Relaxed structures: Ta

Biaxial strain was applied to pure Ta in the (001) plane. Positive strain is tensile. The atoms and the rest of the lattice relaxed, so that the only stress is the imposed one.

Ta (Im-3m), +1% biaxial strain in the (001) plane, relaxed in optB88-vdW (SIESTA):
{"group": "I4/mmm", "cell": {"a": 3.343, "c": 3.267}, "sites": [["Ta", "2a", 0, 0, 0]]}

Ta (Im-3m), +2% biaxial strain in the (001) plane, relaxed in PBEsol (our DFT code):
{"group": "I4/mmm", "cell": {"a": 3.348, "c": 3.204}, "sites": [["Ta", "2a", 0, 0, 0]]}

Ta (Im-3m), +2% biaxial strain in the (001) plane, relaxed in r2SCAN (our DFT code):
{"group": "I4/mmm", "cell": {"a": 3.373, "c": 3.228}, "sites": [["Ta", "2a", 0, 0, 0]]}

Ta (Im-3m), +2% biaxial strain in the (001) plane, relaxed in optB88-vdW (SIESTA):
{"group": "I4/mmm", "cell": {"a": 3.376, "c": 3.225}, "sites": [["Ta", "2a", 0, 0, 0]]}

Ta (Im-3m), +3% biaxial strain in the (001) plane, relaxed in PBEsol (our DFT code):
{"group": "I4/mmm", "cell": {"a": 3.381, "c": 3.161}, "sites": [["Ta", "2a", 0, 0, 0]]}

Ta (Im-3m), +3% biaxial strain in the (001) plane, relaxed in PBE (VASP):
{"group": "I4/mmm", "cell": {"a": 3.421, "c": 3.197}, "sites": [["Ta", "2a", 0, 0, 0]]}

Ta (Im-3m), +3% biaxial strain in the (001) plane, relaxed in r2SCAN (our DFT code):
{"group": "I4/mmm", "cell": {"a": 3.406, "c": 3.186}, "sites": [["Ta", "2a", 0, 0, 0]]}

Ta (Im-3m), +3% biaxial strain in the (001) plane, relaxed in optB88-vdW (SIESTA):
{"group": "I4/mmm", "cell": {"a": 3.409, "c": 3.18}, "sites": [["Ta", "2a", 0, 0, 0]]}

Ta (Im-3m), +3% biaxial strain in the (001) plane, other dimensions held, relaxed in PBEsol (our DFT code):
{"group": "I4/mmm", "cell": {"a": 3.381, "c": 3.282}, "sites": [["Ta", "2a", 0, 0, 0]]}

Ta (Im-3m), +3% biaxial strain in the (001) plane, other dimensions held, relaxed in PBE (VASP):
{"group": "I4/mmm", "cell": {"a": 3.421, "c": 3.321}, "sites": [["Ta", "2a", 0, 0, 0]]}

Ta (Im-3m), +3% biaxial strain in the (001) plane, other dimensions held, relaxed in r2SCAN (our DFT code):
{"group": "I4/mmm", "cell": {"a": 3.406, "c": 3.307}, "sites": [["Ta", "2a", 0, 0, 0]]}

Ta (Im-3m), +3% biaxial strain in the (001) plane, other dimensions held, relaxed in optB88-vdW (SIESTA):
{"group": "I4/mmm", "cell": {"a": 3.409, "c": 3.31}, "sites": [["Ta", "2a", 0, 0, 0]]}
